Relaxed structures: BaPbZrSnO6

In BaPbZrSnO6, every Pb atom was replaced by Ca or Sr. Each began in the structure of BaPbZrSnO6, and the atoms and the lattice relaxed within its symmetry.

BaPbZrSnO6 (F-43m), unstable to distortion according to a learned potential, relaxed in PBE (GPAW):
{"group": "F-43m", "cell": {"a": 8.34}, "sites": [["Ba", "4d", 0.25, 0.25, 0.75], ["O", "24f", 0, 0, 0.2492], ["Pb", "4c", 0.25, 0.25, 0.25], ["Sn", "4a", 0, 0, 0], ["Zr", "4b", 0, 0, 0.5]]}

BaCaZrSnO6 (F-43m), unstable to distortion according to a learned potential, relaxed in PBE (GPAW):
{"group": "F-43m", "cell": {"a": 8.29}, "sites": [["Ba", "4d", 0.25, 0.25, 0.75], ["Ca", "4c", 0.25, 0.25, 0.25], ["O", "24f", 0, 0, 0.2491], ["Sn", "4a", 0, 0, 0], ["Zr", "4b", 0, 0, 0.5]]}

BaSrZrSnO6 (F-43m), unstable to distortion according to a learned potential, relaxed in PBE (GPAW):
{"group": "F-43m", "cell": {"a": 8.328}, "sites": [["Ba", "4c", 0.25, 0.25, 0.25], ["O", "24f", 0, 0, 0.2493], ["Sn", "4a", 0, 0, 0], ["Sr", "4d", 0.25, 0.25, 0.75], ["Zr", "4b", 0, 0, 0.5]]}

BaCaZrSnO6 (F-43m), held on the lattice of BaPbZrSnO6, relaxed in PBE (GPAW):
{"group": "F-43m", "cell": {"a": 8.34}, "sites": [["Ba", "4d", 0.25, 0.25, 0.75], ["Ca", "4c", 0.25, 0.25, 0.25], ["O", "24f", 0, 0, 0.2492], ["Sn", "4a", 0, 0, 0], ["Zr", "4b", 0, 0, 0.5]]}
